Relaxed structures: Co4PtMn3

In Co4PtMn3, every Mn atom was replaced by Rh or Pd. Each began in the structure of Co4PtMn3, and the atoms and the lattice relaxed within its symmetry.

Co4PtMn3 (R3m), spin-polarized, relaxed in r2SCAN (doubtful):
{"group": "R3m", "cell": {"a": 2.696, "c": 49.856}, "sites": [["Co", "3a", 0, 0, 0.249], ["Co", "3a", 0, 0, 0.3776], ["Co", "3a", 0, 0, 0.748], ["Co", "3a", 0, 0, 0.8771], ["Mn", "3a", 0, 0, 0.1218], ["Mn", "3a", 0, 0, 0.5036], ["Mn", "3a", 0, 0, 0.6225], ["Pt", "3a", 0, 0, 0.0003]]}

Co4PtRh3 (R3m), held on the lattice of Co4PtMn3, spin-polarized, relaxed in PBEsol:
{"group": "R3m", "cell": {"a": 2.521, "c": 48.517}, "sites": [["Co", "3a", 0, 0, 0.2473], ["Co", "3a", 0, 0, 0.3783], ["Co", "3a", 0, 0, 0.7489], ["Co", "3a", 0, 0, 0.8764], ["Pt", "3a", 0, 0, 0.0019], ["Rh", "3a", 0, 0, 0.1237], ["Rh", "3a", 0, 0, 0.5018], ["Rh", "3a", 0, 0, 0.6217]]}

Co4PtRh3 (R3m), held on the lattice of Co4PtMn3, spin-polarized, relaxed in r2SCAN (doubtful):
{"group": "R3m", "cell": {"a": 2.696, "c": 49.858}, "sites": [["Co", "3a", 0, 0, 0.124], ["Co", "3a", 0, 0, 0.2511], ["Co", "3a", 0, 0, 0.622], ["Co", "3a", 0, 0, 0.752], ["Pt", "3a", 0, 0, 0.9979], ["Rh", "3a", 0, 0, 0.3782], ["Rh", "3a", 0, 0, 0.4981], ["Rh", "3a", 0, 0, 0.8768]]}
